Cubic K2LiHgF6 from first principles

K2LiHgF6 was derived from Rb2LiHgF6 (Fm-3m) by replacing Rb by K.

Method
The geometry is from PBEsol (Quantum ESPRESSO, 45 Ry cutoff) under symmetry constraints. Values from the machine-learned potential SevenNet-0 and r2SCAN (VASP) follow a separate relaxation.

Computing times, on virtual CPUs of a shared Intel Xeon server
Method | k-points | One run
PBEsol (Quantum ESPRESSO) | 7×7×7 | 3 min on 1 CPU
r2SCAN (VASP) | 7×7×7 | not given
r2SCAN-L (VASP) | 7×7×7 | not given
SevenNet-0 | n/a | under 1 s on 1 CPU
One run is the wall time to compute the 10-atom cell from scratch, at fixed geometry with those k-points, plus any analysis of its bands, orbitals and charges, which differs between methods.

A machine-learned potential finds that this structure, once disturbed, distorts and gains at least 5 meV per atom. The density of states is a broadened average over interpolated bands, and can be 20% or more from the value at the Fermi level itself.

Structure
The crystal is cubic (Fm-3m). Its primitive cell in extended XYZ format, in Å:
10
Lattice="0 4.1652 4.1652 4.1652 0 4.1652 4.1652 4.1652 0" pbc="T T T"
Li 0 0 0
F 1.999 4.165 4.165
F 6.332 4.165 4.165
F 4.165 1.999 4.165
F 4.165 6.332 4.165
F 4.165 4.165 1.999
F 4.165 4.165 6.332
K 2.083 2.083 2.083
K 6.248 6.248 6.248
Hg 4.165 4.165 4.165

Properties
Property | PBEsol | SevenNet-0 | r2SCAN
Formation energy (eV/atom) | −2.174 | −2.183 | −2.366
Volume per atom (Å³) | 14.45 | 15.28 | 14.39
Bulk modulus (GPa) | 46 | 37 | n/a
Density of states within 0.4 eV of E_F (states/eV per atom) | 0.45 | n/a | 0.45
Shear modulus (GPa) | 14 | 15 | n/a
Debye temperature from elasticity (K) | 241 | 250 | n/a

It has no band gap in PBEsol, and the states at the Fermi level are mainly F p and Hg d. In VASP, PBEsol gives a Debye temperature from elasticity of 263 K. The hybrid HSE06 in the program VASP has no result, as it failed a test of convergence.

Stability
At 0 K, PBEsol finds it unstable, with imaginary vibration at the zone centre (down to 53i cm⁻¹).